Cubic ScMg2TaS6 from first principles

ScMg2TaS6 was built from ScPb2TaO6 (Fm-3m) by replacing O by S, then replacing Pb by Mg.

How was it computed?
PBE: plane-wave DFT (GPAW), gave the structure
PET-OMAD-S: machine-learned potential, relaxed for itself
r2SCAN: meta-GGA DFT (VASP), at the PBE geometry

Computing times, on virtual CPUs of a shared server
Method | k-points | One run
PBE (GPAW) | 6×6×6 | 2.5 min on 2 CPUs
r2SCAN (VASP) | 6×6×6 | not given
PET-OMAD-S | n/a | under 1 s on 1 CPU
One run is the wall time to compute the 10-atom cell from scratch, at fixed geometry with those k-points, plus any analysis of its bands, orbitals and charges, which differs between methods.

A machine-learned potential finds that this structure, once disturbed, distorts and gains at least 582 meV per atom. The density of states is a broadened average over interpolated bands, and can be 20% or more from the value at the Fermi level itself. The formation energy's elemental references include the S8 molecule.

What does the calculation predict?
Formation energy (eV/atom): PBE gives −0.722, PET-OMAD-S gives −0.780
Volume per atom (Å³): PBE gives 22.92, PET-OMAD-S gives 22.22
Density of states at E_F (states/eV per atom): PBE gives 0.38, r2SCAN gives 0.21

It has no band gap in PBE, and the states at the Fermi level are mainly S p.

What is known of its stability?
At 0 K, PET-OMAD-S finds it unstable, with imaginary vibration at the zone centre (down to 211i cm⁻¹).

Where are the atoms?
The crystal is cubic (Fm-3m). Its primitive cell in extended XYZ format, in Å:
10
Lattice="0 4.8572 4.8572 4.8572 0 4.8572 4.8572 4.8572 0" pbc="T T T"
S 4.857 4.857 2.462
S 4.857 4.857 7.253
S 4.857 7.253 4.857
S 4.857 2.462 4.857
S 7.253 4.857 4.857
S 2.462 4.857 4.857
Sc 0 0 0
Ta 4.857 4.857 4.857
Mg 2.429 2.429 2.429
Mg 7.286 7.286 7.286